Relaxed structures: Ti4C3N

In Ti4C3N, every Ti atom was replaced by Cr, Zr, Nb or In. Each began in the structure of Ti4C3N, and the atoms and the lattice relaxed within its symmetry.

Nb4C3N (Pm-3m), relaxed in PBEsol (VASP):
{"group": "Pm-3m", "cell": {"a": 4.431}, "sites": [["C", "3c", 0, 0.5, 0.5], ["N", "1a", 0, 0, 0], ["Nb", "1b", 0.5, 0.5, 0.5], ["Nb", "3d", 0, 0, 0.5]]}

Zr4C3N (Pm-3m), held on the lattice of Ti4C3N, relaxed in PBEsol (VASP):
{"group": "Pm-3m", "cell": {"a": 4.271}, "sites": [["C", "3c", 0, 0.5, 0.5], ["N", "1a", 0, 0, 0], ["Zr", "1b", 0.5, 0.5, 0.5], ["Zr", "3d", 0, 0, 0.5]]}
